Relaxed structures: Ti2Pt3S3Se7

Shear strain was applied to Ti2Pt3S3Se7 between [11-20] and [1-100]. The strain is the decrease of the right angle between them, in hundredths of a radian. Only the atoms relaxed in the strained cells.

Ti2Pt3S3Se7 (P3m1), +1.8% shear strain between [11-20] and [1-100], relaxed in r2SCAN+D3(BJ) (VASP):
15
Lattice="1.832 3.1406 0 1.7757 -3.1081 0 0 0 -27.8199" pbc="T T T"
Pt 0.023 0 -27.745
Se 1.823 1.058 -26.401
Se 1.81 -1.025 -23.487
Pt 0.002 0.001 -22.12
Se 1.803 1.058 -20.762
S 1.78 -1.026 -18.127
Pt 3.583 0.032 -16.918
Se 1.776 1.057 -15.569
S 1.783 -1.025 -12.713
Ti 3.587 0.028 -11.423
Se 1.793 1.059 -9.895
Se 1.818 -1.023 -6.912
Ti 0.021 -0.002 -5.418
Se 1.824 1.06 -3.928
S 1.827 -1.025 -1.141

Ti2Pt3S3Se7 (P3m1), +1.8% shear strain between [11-20] and [1-100], relaxed in rev-vdW-DF2 (VASP):
15
Lattice="1.8432 3.1598 0 1.7866 -3.1271 0 0 0 -27.1551" pbc="T T T"
Pt 0.021 0 -27.062
Se 1.832 1.064 -25.705
Se 1.821 -1.031 -22.969
Pt 0.002 0 -21.587
Se 1.813 1.064 -20.215
S 1.794 -1.031 -17.767
Pt 3.608 0.033 -16.553
Se 1.789 1.064 -15.188
S 1.795 -1.03 -12.466
Ti 3.616 0.026 -11.17
Se 1.804 1.068 -9.63
Se 1.828 -1.032 -6.768
Ti 0.015 0.001 -5.268
Se 1.834 1.064 -3.762
S 1.836 -1.031 -1.13

Ti2Pt3S3Se7 (P3m1), +3.6% shear strain between [11-20] and [1-100], relaxed in r2SCAN+D3(BJ) (VASP):
15
Lattice="1.8601 3.1568 0 1.7476 -3.0919 0 0 0 -27.8199" pbc="T T T"
Pt 0.049 0.002 -27.736
Se 1.846 1.076 -26.392
Se 1.816 -1.012 -23.482
Pt 0.004 -0.003 -22.114
Se 1.802 1.071 -20.756
S 1.751 -1.011 -18.138
Pt 3.553 0.063 -16.93
Se 1.743 1.072 -15.579
S 1.761 -1.01 -12.719
Ti 3.566 0.064 -11.429
Se 1.78 1.074 -9.901
Se 1.839 -1.006 -6.91
Ti 0.04 0.003 -5.416
Se 1.851 1.077 -3.924
S 1.853 -1.007 -1.133

Ti2Pt3S3Se7 (P3m1), +3.6% shear strain between [11-20] and [1-100], relaxed in rev-vdW-DF2 (VASP):
15
Lattice="1.8714 3.1761 0 1.7583 -3.1108 0 0 0 -27.1551" pbc="T T T"
Pt 0.049 0.003 -27.062
Se 1.856 1.083 -25.705
Se 1.824 -1.016 -22.969
Pt 0.001 -0.001 -21.586
Se 1.809 1.079 -20.215
S 1.766 -1.017 -17.768
Pt 3.578 0.064 -16.555
Se 1.757 1.079 -15.189
S 1.773 -1.017 -12.466
Ti 3.589 0.064 -11.17
Se 1.792 1.08 -9.63
Se 1.85 -1.014 -6.766
Ti 0.039 0.001 -5.267
Se 1.862 1.082 -3.761
S 1.865 -1.013 -1.131

Ti2Pt3S3Se7 (P3m1), +5.4% shear strain between [11-20] and [1-100], relaxed in r2SCAN+D3(BJ) (VASP):
15
Lattice="1.8882 3.173 0 1.7195 -3.0756 0 0 0 -27.8199" pbc="T T T"
Pt 0.081 0.011 -27.743
Se 1.874 1.101 -26.399
Se 1.816 -0.995 -23.493
Pt 1.888 3.17 -22.125
Se 1.794 1.088 -20.766
S 1.719 -1.002 -18.132
Pt 3.52 0.088 -16.923
Se 1.706 1.081 -15.572
S 1.734 -1.002 -12.712
Ti 3.539 0.088 -11.423
Se 1.765 1.083 -9.894
Se 1.866 -0.984 -6.905
Ti 0.071 0.01 -5.412
Se 1.885 1.101 -3.921
S 1.886 -0.982 -1.14

Ti2Pt3S3Se7 (P3m1), +5.4% shear strain between [11-20] and [1-100], relaxed in rev-vdW-DF2 (VASP):
15
Lattice="1.8997 3.1924 0 1.73 -3.0944 0 0 0 -27.1551" pbc="T T T"
Pt 0.085 0.011 -27.058
Se 1.888 1.107 -25.699
Se 1.822 -1.003 -22.975
Pt 3.624 0.094 -21.592
Se 1.798 1.093 -20.22
S 1.728 -1.007 -17.775
Pt 3.54 0.09 -16.56
Se 1.715 1.088 -15.194
S 1.744 -1.006 -12.467
Ti 3.561 0.091 -11.173
Se 1.774 1.092 -9.631
Se 1.883 -0.991 -6.758
Ti 0.073 0.008 -5.26
Se 1.901 1.105 -3.753
S 1.901 -0.989 -1.126
